Relaxed structures: SnP3

In SnP3 at 2 GPa, every Sn atom was replaced by Ge, In or Bi. Each began in the structure of SnP3, and the atoms and the lattice relaxed at 2 GPa within its symmetry.

GeP3 (R-3m), at 2 GPa, relaxed in PBE:
{"group": "R-3m", "cell": {"a": 7.063, "c": 9.787}, "sites": [["Ge", "6c", 0, 0, 0.2626], ["P", "18h", 0.0162, 0.5081, 0.723]]}

InP3 (R-3m), at 2 GPa, relaxed in PBE:
{"group": "R-3m", "cell": {"a": 7.469, "c": 9.918}, "sites": [["In", "6c", 0, 0, 0.2742], ["P", "18h", 0.0361, 0.5181, 0.7223]]}

BiP3 (R-3m), at 2 GPa, relaxed in PBE:
{"group": "R-3m", "cell": {"a": 7.549, "c": 11.296}, "sites": [["Bi", "6c", 0, 0, 0.2552], ["P", "18h", 0.0329, 0.5164, 0.7145]]}
